Relaxed structures: SiC

One point defect at a time was put into SiC: Si vacancy; C vacancy. The perfect cell has 54 atoms. Its lattice was held, and the atoms relaxed.

A neutral C vacancy in SiC (F-43m), 54-atom cell, spin-polarized, relaxed in PBEsol (VASP):
{"group": "F-43m", "cell": {"a": 13.077}, "sites": [["C", "16e", 0.0833, 0.0833, 0.0833], ["C", "16e", 0.0834, 0.0834, 0.4166], ["C", "24g", 0.0833, 0.25, 0.25], ["C", "48h", 0.0835, 0.0835, 0.7506], ["Si", "4a", 0, 0, 0], ["Si", "16e", 0.1657, 0.1657, 0.6657], ["Si", "16e", 0.1668, 0.1668, 0.3332], ["Si", "24f", 0, 0, 0.334], ["Si", "48h", 0.0004, 0.1667, 0.1667]]}
